Crystal record: Co3RuNi4 (P4/mmm)

Co3RuNi4 was built from Co3CuAl4 (P4/mmm) by replacing Al by Ni, then replacing Cu by Ru.

r2SCAN: meta-GGA DFT (VASP), gave the structure
PBEsol: plane-wave DFT (VASP), relaxed for itself
MACE-MPA-0: machine-learned potential, relaxed for itself

Computing times, on virtual CPUs of a shared AMD EPYC server
Method | k-points | One run
r2SCAN (VASP) | 15×15×3 | not given
r2SCAN (GPAW) | 15×15×3 | 13 min on 8 CPUs
PBEsol (VASP) | 15×15×3 | not given
MACE-MPA-0 | n/a | under 1 s on 1 CPU
One run is the wall time to compute the 8-atom cell from scratch, at fixed geometry with those k-points, plus any analysis of its bands, orbitals and charges, which differs between methods.

r2SCAN tends to overstate a metal's moments. The density of states is a broadened average over interpolated bands, and can be 20% or more from the value at the Fermi level itself. Bulk Co3RuNi4 was computed with parallel spins. At its relaxed geometry under PBEsol, one antiparallel start ends about 105 meV per magnetic atom higher, and no other order was tried.

data_Co3RuNi4
_symmetry_space_group_name_H-M 'P4/mmm'
_symmetry_Int_Tables_number 123
_cell_length_a 2.474
_cell_length_b 2.474
_cell_length_c 14.52
_cell_angle_alpha 90
_cell_angle_beta 90
_cell_angle_gamma 90
loop_
_atom_site_label
_atom_site_fract_x
_atom_site_fract_y
_atom_site_fract_z
Ni1 0.5 0.5 0.122
Ni2 0.5 0.5 0.3672
Co1 0 0 0
Co2 0 0 0.2438
Ru1 0 0 0.5

Formation energy (eV/atom): r2SCAN gives 0.049, PBEsol gives 0.072, MACE-MPA-0 gives 0.083
Spin moment per atom (μB): r2SCAN gives 1.12, PBEsol gives 0.94
Volume per atom (Å³): r2SCAN gives 11.11, PBEsol gives 10.83, MACE-MPA-0 gives 11.43
Bulk modulus (GPa): MACE-MPA-0 gives 233
Density of states at E_F (states/eV per atom): r2SCAN gives 0.86, PBEsol gives 1.32

It has no band gap in r2SCAN, and the states at the Fermi level are mainly Co d and Ni d.

At 0 K, MACE-MPA-0 finds no imaginary vibration at the zone centre. In r2SCAN it is unstable against its elements.